Relaxed structures: VPt3

The amount of As in VPt3 was varied, by putting it in place of one V atom in cells of 32 and 16 atoms. In each cell the atoms and the lattice relaxed.

As substituting for V in VPt3 (Pm-3m), 12.5% As, spin-polarized, relaxed in r2SCAN (VASP):
{"group": "Pm-3m", "cell": {"a": 7.821}, "sites": [["As", "1a", 0, 0, 0], ["Pt", "12i", 0, 0.2537, 0.2537], ["Pt", "12j", 0.2506, 0.2506, 0.5], ["V", "1b", 0.5, 0.5, 0.5], ["V", "3c", 0, 0.5, 0.5], ["V", "3d", 0, 0, 0.5]]}

As substituting for V in VPt3 (Pm-3m), 12.5% As, spin-polarized, relaxed in PBEsol (VASP):
{"group": "Pm-3m", "cell": {"a": 7.755}, "sites": [["As", "1a", 0, 0, 0], ["Pt", "12i", 0, 0.2545, 0.2545], ["Pt", "12j", 0.2509, 0.2509, 0.5], ["V", "1b", 0.5, 0.5, 0.5], ["V", "3c", 0, 0.5, 0.5], ["V", "3d", 0, 0, 0.5]]}

As substituting for V in VPt3 (Pm-3m), 25% As, spin-polarized, relaxed in r2SCAN (VASP):
{"group": "Im-3m", "cell": {"a": 7.84}, "sites": [["As", "2a", 0, 0, 0], ["Pt", "24h", 0, 0.2529, 0.2529], ["V", "6b", 0, 0, 0.5]]}

As substituting for V in VPt3 (Pm-3m), 25% As, spin-polarized, relaxed in PBEsol (VASP):
{"group": "Im-3m", "cell": {"a": 7.773}, "sites": [["As", "2a", 0, 0, 0], ["Pt", "24h", 0, 0.2537, 0.2537], ["V", "6b", 0, 0, 0.5]]}

As substituting for V in VPt3 (Pm-3m), 25% As, spin-polarized, relaxed in LDA (Quantum ESPRESSO):
{"group": "Im-3m", "cell": {"a": 7.717}, "sites": [["As", "2a", 0, 0, 0], ["Pt", "24h", 0, 0.254, 0.254], ["V", "6b", 0, 0, 0.5]]}
